Relaxed structures: Hf3Ta2Se8Te2

Hydrostatic pressure was applied to Hf3Ta2Se8Te2. The atoms and the lattice relaxed at each pressure.

Hf3Ta2Se8Te2 (P3m1), relaxed in r2SCAN+D3(BJ) (VASP):
{"group": "P3m1", "cell": {"a": 3.676, "c": 31.786}, "sites": [["Hf", "1a", 0, 0, 0.5929], ["Hf", "1a", 0, 0, 0.8043], ["Hf", "1a", 0, 0, 0.9973], ["Se", "1b", "1/3", "2/3", 0.2553], ["Se", "1b", "1/3", "2/3", 0.4476], ["Se", "1b", "1/3", "2/3", 0.6429], ["Se", "1b", "1/3", "2/3", 0.8529], ["Se", "1c", "2/3", "1/3", 0.1578], ["Se", "1c", "2/3", "1/3", 0.35], ["Se", "1c", "2/3", "1/3", 0.5431], ["Se", "1c", "2/3", "1/3", 0.9488], ["Ta", "1a", 0, 0, 0.2066], ["Ta", "1a", 0, 0, 0.3988], ["Te", "1b", "1/3", "2/3", 0.0574], ["Te", "1c", "2/3", "1/3", 0.7442]]}

Hf3Ta2Se8Te2 (P3m1), at 0.5 GPa, relaxed in r2SCAN+D3(BJ) (VASP):
{"group": "P3m1", "cell": {"a": 3.665, "c": 31.478}, "sites": [["Hf", "1a", 0, 0, 0.5929], ["Hf", "1a", 0, 0, 0.8043], ["Hf", "1a", 0, 0, 0.9974], ["Se", "1b", "1/3", "2/3", 0.2559], ["Se", "1b", "1/3", "2/3", 0.4481], ["Se", "1b", "1/3", "2/3", 0.6433], ["Se", "1b", "1/3", "2/3", 0.8534], ["Se", "1c", "2/3", "1/3", 0.1573], ["Se", "1c", "2/3", "1/3", 0.3494], ["Se", "1c", "2/3", "1/3", 0.5425], ["Se", "1c", "2/3", "1/3", 0.9483], ["Ta", "1a", 0, 0, 0.2066], ["Ta", "1a", 0, 0, 0.3988], ["Te", "1b", "1/3", "2/3", 0.0581], ["Te", "1c", "2/3", "1/3", 0.7436]]}

Hf3Ta2Se8Te2 (P3m1), at 0.5 GPa, relaxed in PBE+D3(BJ) (VASP):
{"group": "P3m1", "cell": {"a": 3.617, "c": 30.89}, "sites": [["Hf", "1a", 0, 0, 0.5931], ["Hf", "1a", 0, 0, 0.8038], ["Hf", "1a", 0, 0, 0.9978], ["Se", "1b", "1/3", "2/3", 0.2578], ["Se", "1b", "1/3", "2/3", 0.4503], ["Se", "1b", "1/3", "2/3", 0.6458], ["Se", "1b", "1/3", "2/3", 0.8552], ["Se", "1c", "2/3", "1/3", 0.1549], ["Se", "1c", "2/3", "1/3", 0.3474], ["Se", "1c", "2/3", "1/3", 0.5405], ["Se", "1c", "2/3", "1/3", 0.9464], ["Ta", "1a", 0, 0, 0.2064], ["Ta", "1a", 0, 0, 0.3989], ["Te", "1b", "1/3", "2/3", 0.0609], ["Te", "1c", "2/3", "1/3", 0.7407]]}

Hf3Ta2Se8Te2 (P3m1), at 1 GPa, relaxed in r2SCAN+D3(BJ) (VASP):
{"group": "P3m1", "cell": {"a": 3.655, "c": 31.229}, "sites": [["Hf", "1a", 0, 0, 0.5928], ["Hf", "1a", 0, 0, 0.8043], ["Hf", "1a", 0, 0, 0.9975], ["Se", "1b", "1/3", "2/3", 0.2564], ["Se", "1b", "1/3", "2/3", 0.4485], ["Se", "1b", "1/3", "2/3", 0.6438], ["Se", "1b", "1/3", "2/3", 0.8538], ["Se", "1c", "2/3", "1/3", 0.1569], ["Se", "1c", "2/3", "1/3", 0.349], ["Se", "1c", "2/3", "1/3", 0.542], ["Se", "1c", "2/3", "1/3", 0.9479], ["Ta", "1a", 0, 0, 0.2067], ["Ta", "1a", 0, 0, 0.3988], ["Te", "1b", "1/3", "2/3", 0.0587], ["Te", "1c", "2/3", "1/3", 0.743]]}

Hf3Ta2Se8Te2 (P3m1), at 1 GPa, relaxed in PBE+D3(BJ) (VASP):
{"group": "P3m1", "cell": {"a": 3.607, "c": 30.696}, "sites": [["Hf", "1a", 0, 0, 0.5931], ["Hf", "1a", 0, 0, 0.8038], ["Hf", "1a", 0, 0, 0.9978], ["Se", "1b", "1/3", "2/3", 0.2583], ["Se", "1b", "1/3", "2/3", 0.4507], ["Se", "1b", "1/3", "2/3", 0.6462], ["Se", "1b", "1/3", "2/3", 0.8556], ["Se", "1c", "2/3", "1/3", 0.1546], ["Se", "1c", "2/3", "1/3", 0.347], ["Se", "1c", "2/3", "1/3", 0.5401], ["Se", "1c", "2/3", "1/3", 0.946], ["Ta", "1a", 0, 0, 0.2064], ["Ta", "1a", 0, 0, 0.3989], ["Te", "1b", "1/3", "2/3", 0.0613], ["Te", "1c", "2/3", "1/3", 0.7403]]}

Hf3Ta2Se8Te2 (P3m1), at 1.5 GPa, relaxed in r2SCAN+D3(BJ) (VASP):
{"group": "P3m1", "cell": {"a": 3.646, "c": 31.016}, "sites": [["Hf", "1a", 0, 0, 0.5928], ["Hf", "1a", 0, 0, 0.8042], ["Hf", "1a", 0, 0, 0.9975], ["Se", "1b", "1/3", "2/3", 0.2569], ["Se", "1b", "1/3", "2/3", 0.4489], ["Se", "1b", "1/3", "2/3", 0.6442], ["Se", "1b", "1/3", "2/3", 0.8542], ["Se", "1c", "2/3", "1/3", 0.1565], ["Se", "1c", "2/3", "1/3", 0.3486], ["Se", "1c", "2/3", "1/3", 0.5416], ["Se", "1c", "2/3", "1/3", 0.9475], ["Ta", "1a", 0, 0, 0.2067], ["Ta", "1a", 0, 0, 0.3988], ["Te", "1b", "1/3", "2/3", 0.0592], ["Te", "1c", "2/3", "1/3", 0.7425]]}

Hf3Ta2Se8Te2 (P3m1), at 1.5 GPa, relaxed in PBE+D3(BJ) (VASP):
{"group": "P3m1", "cell": {"a": 3.598, "c": 30.527}, "sites": [["Hf", "1a", 0, 0, 0.5931], ["Hf", "1a", 0, 0, 0.8038], ["Hf", "1a", 0, 0, 0.9978], ["Se", "1b", "1/3", "2/3", 0.2587], ["Se", "1b", "1/3", "2/3", 0.451], ["Se", "1b", "1/3", "2/3", 0.6465], ["Se", "1b", "1/3", "2/3", 0.856], ["Se", "1c", "2/3", "1/3", 0.1543], ["Se", "1c", "2/3", "1/3", 0.3466], ["Se", "1c", "2/3", "1/3", 0.5397], ["Se", "1c", "2/3", "1/3", 0.9457], ["Ta", "1a", 0, 0, 0.2065], ["Ta", "1a", 0, 0, 0.3989], ["Te", "1b", "1/3", "2/3", 0.0617], ["Te", "1c", "2/3", "1/3", 0.7399]]}

Hf3Ta2Se8Te2 (P3m1), at 2 GPa, relaxed in r2SCAN+D3(BJ) (VASP):
{"group": "P3m1", "cell": {"a": 3.637, "c": 30.829}, "sites": [["Hf", "1a", 0, 0, 0.5928], ["Hf", "1a", 0, 0, 0.8042], ["Hf", "1a", 0, 0, 0.9976], ["Se", "1b", "1/3", "2/3", 0.2573], ["Se", "1b", "1/3", "2/3", 0.4493], ["Se", "1b", "1/3", "2/3", 0.6445], ["Se", "1b", "1/3", "2/3", 0.8545], ["Se", "1c", "2/3", "1/3", 0.1562], ["Se", "1c", "2/3", "1/3", 0.3482], ["Se", "1c", "2/3", "1/3", 0.5412], ["Se", "1c", "2/3", "1/3", 0.9472], ["Ta", "1a", 0, 0, 0.2068], ["Ta", "1a", 0, 0, 0.3988], ["Te", "1b", "1/3", "2/3", 0.0597], ["Te", "1c", "2/3", "1/3", 0.742]]}

Hf3Ta2Se8Te2 (P3m1), at 2 GPa, relaxed in PBE+D3(BJ) (VASP):
{"group": "P3m1", "cell": {"a": 3.588, "c": 30.378}, "sites": [["Hf", "1a", 0, 0, 0.593], ["Hf", "1a", 0, 0, 0.8038], ["Hf", "1a", 0, 0, 0.9979], ["Se", "1b", "1/3", "2/3", 0.259], ["Se", "1b", "1/3", "2/3", 0.4513], ["Se", "1b", "1/3", "2/3", 0.6468], ["Se", "1b", "1/3", "2/3", 0.8563], ["Se", "1c", "2/3", "1/3", 0.154], ["Se", "1c", "2/3", "1/3", 0.3463], ["Se", "1c", "2/3", "1/3", 0.5393], ["Se", "1c", "2/3", "1/3", 0.9454], ["Ta", "1a", 0, 0, 0.2065], ["Ta", "1a", 0, 0, 0.3989], ["Te", "1b", "1/3", "2/3", 0.0621], ["Te", "1c", "2/3", "1/3", 0.7395]]}
